La9Mn2Sn3 (P-3m1)

This crystal was built from La9Co2Sn3 (P-3m1) by replacing Co by Mn.

r2SCAN: meta-GGA DFT (VASP), gave the structure
PBEsol: plane-wave DFT (VASP), relaxed for itself
PET-OMat-S: machine-learned potential, relaxed for itself

Computing times, on virtual CPUs of a shared Intel Xeon server
Method | k-points | One run
r2SCAN (VASP) | 5×5×4 | 7.2 min on 16 CPUs
PBEsol (VASP) | 5×5×4 | 3.6 min on 16 CPUs
PET-OMat-S | n/a | under 1 s on 1 CPU
One run is the wall time to compute the 14-atom cell from scratch, at fixed geometry with those k-points, plus any analysis of its bands, orbitals and charges, which differs between methods.

A machine-learned potential finds that this structure, once disturbed, distorts and gains at least 11 meV per atom. The properties listed below are for a state with no moment on Mn. The formation energy's elemental references include antiferromagnetic fcc Mn. The density of states is a broadened average over interpolated bands, and can be 20% or more from the value at the Fermi level itself.

Method | Formation energy (eV/atom) | Volume per atom (Å³) | Bulk modulus (GPa) | Density of states within 0.4 eV of E_F (states/eV per atom)
r2SCAN | −0.361 | 30.29 | n/a | 0.64
PBEsol | −0.368 | 28.64 | n/a | 0.76
PET-OMat-S | −0.333 | 30.46 | 39 | n/a

It has no band gap in r2SCAN.

At 0 K, PET-OMat-S finds it unstable, with imaginary vibration at the zone centre (down to 97i cm⁻¹).

The crystal is trigonal (P-3m1). Its primitive cell in POSCAR format:
La9Mn2Sn3
1.0
7.36 0 0
-3.68 6.3739 0
0 0 9.0386
Mn Sn La
2 3 9
Direct
0.3333 0.6667 0.1559
0.6667 0.3333 0.8441
0 0 0
0.3333 0.6667 0.6575
0.6667 0.3333 0.3425
0.5 0 0
0 0.5 0
0.5 0.5 0
0.1672 0.8328 0.3303
0.8328 0.1672 0.6697
0.1672 0.3344 0.3303
0.8328 0.6656 0.6697
0.6656 0.8328 0.3303
0.3344 0.1672 0.6697